Orthorhombic CaNiS2 from first principles

This crystal was built from SrCuO2 (Cmcm) by replacing Cu by Ni, then replacing Sr by Ca, then replacing O by S.

Method
The geometry is from PBEsol (our DFT code, 420 eV cutoff) under symmetry constraints. Values from r2SCAN (our DFT code) and the hybrid HSE06 (our DFT code) follow a separate relaxation.

Computing times, on virtual CPUs of a shared AMD EPYC server
Method | k-points | One run
PBEsol (our DFT code) | 9×8×9 | 94 s on 1 CPU
r2SCAN (our DFT code) | 9×8×9 | 52 s on 1 CPU
HSE06 (our DFT code) | 7×7×7 | 47 s on 8 CPUs
HSEsol (our DFT code) | 7×7×7 | 42 s on 8 CPUs
HSE06 (VASP) | 5×5×5 | not given
PBEsol+DMFT (w2dynamics) | 10×8×10 | not given
One run is the wall time to compute the 8-atom cell from scratch, at fixed geometry with those k-points, plus any analysis of its bands, orbitals and charges, which differs between methods. DMFT's k-points and times are for primitive cells, which can have fewer atoms, and one run covers its bands and all the iterations of its loop.

A machine-learned potential finds that this structure, once disturbed, distorts and gains at least 30 meV per atom. PBEsol: This metal's phonons change too much with the k-mesh or smearing to give. The properties listed below are for a state with no moment on Ni. The formation energy's elemental references include the S8 molecule. The density of states is a broadened average over interpolated bands, and can be 20% or more from the value at the Fermi level itself.

Structure
The crystal is orthorhombic (Cmcm). Its primitive cell in fractional coordinates:
a, b, c = 3.832, 4.203, 9.682 Å; α, β, γ = 90°, 78.59°, 90°
S 0.3148 0.75 0.3704
S 0.6852 0.25 0.6296
S 0.5452 0.75 0.9097
S 0.4548 0.25 0.0903
Ni 0.4301 0.75 0.1397
Ni 0.5699 0.25 0.8603
Ca 0.1659 0.75 0.6682
Ca 0.8341 0.25 0.3318

Stability
At 0 K, PBEsol finds it unstable, with imaginary vibration at the zone centre (down to 87i cm⁻¹).

Properties
Formation energy (eV/atom): PBEsol gives −1.173, r2SCAN gives −1.308, HSE06 gives −1.327
Volume per atom (Å³): PBEsol gives 19.11, r2SCAN gives 19.83, HSE06 gives 20.18
Density of states at E_F (states/eV per atom): PBEsol gives 0.47, r2SCAN gives 0.44

It has no band gap in PBEsol, and the states at the Fermi level are mainly Ni d and S p. Dynamical mean-field theory (PBEsol+DMFT in w2dynamics; U = 8.9 eV and J = 0.93 eV on Ni d; a static U of 3 eV on S p) describes the paramagnet at 600 K. Such results depend on U and J, and some true Mott insulators stay metals. The paramagnet is a Fermi liquid. It has a mass enhancement of 1.4 and no large unscreened d moment.